Orthorhombic Re13Fe3 from first principles

Re13Fe3 was modelled from Mn13Fe3 (Amm2) by replacing Mn by Re.

How was it computed?
We optimised the atoms and lattice with plane-wave PBEsol in our DFT code, keeping the symmetry. We then ran r2SCAN (VASP) on the result. For comparison we relaxed it with the machine-learned potential MACE-MPA-0.

Computing times, on virtual CPUs of a shared Intel Xeon server
Method | k-points | One run
PBEsol (our DFT code) | 5×7×7 | 2.6 min on 8 CPUs
r2SCAN (VASP) | 5×7×7 | not given
MACE-MPA-0 | n/a | under 1 s on 1 CPU
PBEsol+DMFT (w2dynamics) | 6×6×4 | not given
One run is the wall time to compute the 16-atom cell from scratch, at fixed geometry with those k-points, plus any analysis of its bands, orbitals and charges, which differs between methods. DMFT's k-points and times are for primitive cells, which can have fewer atoms, and one run covers its bands and all the iterations of its loop.

Bulk Re13Fe3 was computed with parallel spins. At its relaxed geometry under PBEsol, the lower of two antiparallel starts ends within 15 meV per magnetic atom, so the true order is left open.

Where are the atoms?
The crystal is orthorhombic (Amm2). Its primitive cell in extended XYZ format, in Å:
16
Lattice="0 0 7.6177 0.0618 -5.3943 0 5.3945 0.0456 0" pbc="T T T"
Re 5.454 -5.346 0
Re 2.811 -2.756 0
Re 0.007 -0.007 3.809
Re 1.42 -1.392 1.946
Re 1.42 -1.392 5.672
Re 2.767 0.015 0
Re 0.041 -2.767 0
Re 2.836 -5.341 3.809
Re 5.396 -2.73 3.809
Re 1.462 -4.053 1.932
Re 4.082 -1.381 5.685
Re 1.462 -4.053 5.685
Re 4.082 -1.381 1.932
Fe 2.802 -2.747 3.809
Fe 4.113 -4.032 1.924
Fe 4.113 -4.032 5.694

What is known of its stability?
At 0 K, MACE-MPA-0 finds no imaginary vibration in a supercell of 64 atoms. In PBEsol it is unstable against its elements.

What does the calculation predict?
Formation energy (eV/atom): PBEsol gives 0.085, MACE-MPA-0 gives 0.090
Spin moment per atom (μB): PBEsol gives 0.18, r2SCAN gives 0.33
Volume per atom (Å³): PBEsol gives 13.86, MACE-MPA-0 gives 14.33
Bulk modulus (GPa): MACE-MPA-0 gives 278

It has no band gap in PBEsol, and the states at the Fermi level are mainly Re d and Fe d. The hybrid HSE06 in our DFT code has no result, as its electronic state failed the program's own checks. Dynamical mean-field theory (PBEsol+DMFT in w2dynamics; U = 6.6 eV and J = 0.82 eV on Fe d) describes the paramagnet at 600 K. Such results depend on U and J. The paramagnet is a Fermi liquid. It has a mass enhancement of 1.3 and no large unscreened d moment.